Crystal record: Ti12Al6CN5 (P-31m)

Ti12Al6CN5 was built from Ti2AlN (P63/mmc) by replacing 16.7% of the N by C in an ordered pattern.

Structure relaxed by r2SCAN in the program VASP. Relaxed separately: the machine-learned potential PET-OMat-S and rMS-RPBEl (VASP).

Computing times, on virtual CPUs of a shared Intel Xeon server
Method | k-points | One run
r2SCAN (VASP) | 7×7×2 | not given
r2SCAN (GPAW) | 7×7×2 | 16 min on 8 CPUs
r2SCAN+rVV10 (VASP) | 7×7×2 | not given
rMS-RPBEl (VASP) | 7×7×2 | not given
PET-OMat-S | n/a | under 1 s on 1 CPU
One run is the wall time to compute the 24-atom cell from scratch, at fixed geometry with those k-points, plus any analysis of its bands, orbitals and charges, which differs between methods.

The formation energy's elemental references include diamond-cubic C. rMS-RPBEl is a regularised meta-GGA “made simple”, meant for molecules on metals. The density of states is a broadened average over interpolated bands, and can be 20% or more from the value at the Fermi level itself.

{"space_group": "P-31m (No. 162)", "abc_angstrom": [5.187, 5.187, 13.607], "angles": [90, 90, 120], "sites": [["C", "1a", 0, 0, 0], ["N", "2c", 0.3333, 0.6667, 0], ["N", "1b", 0, 0, 0.5], ["N", "2d", 0.3333, 0.6667, 0.5], ["Al", "6k", 0, 0.3331, 0.2504], ["Ti", "6k", 0, 0.3333, 0.5857], ["Ti", "6k", 0, 0.6644, 0.0854]]}

Formation energy (eV/atom): r2SCAN gives −1.234, PET-OMat-S gives −1.129, rMS-RPBEl gives −1.068
Volume per atom (Å³): r2SCAN gives 13.21, PET-OMat-S gives 13.39, rMS-RPBEl gives 13.39
Bulk modulus (GPa): PET-OMat-S gives 141
Density of states within 0.4 eV of E_F (states/eV per atom): r2SCAN gives 0.43, rMS-RPBEl gives 0.43

It has no band gap in r2SCAN, and the states at the Fermi level are mainly Ti d.

At 0 K, PET-OMat-S finds no imaginary vibration at the zone centre. Its r2SCAN energy of mixing from Ti2AlN and Ti2AlC in the P63/mmc structure is −5 meV/atom.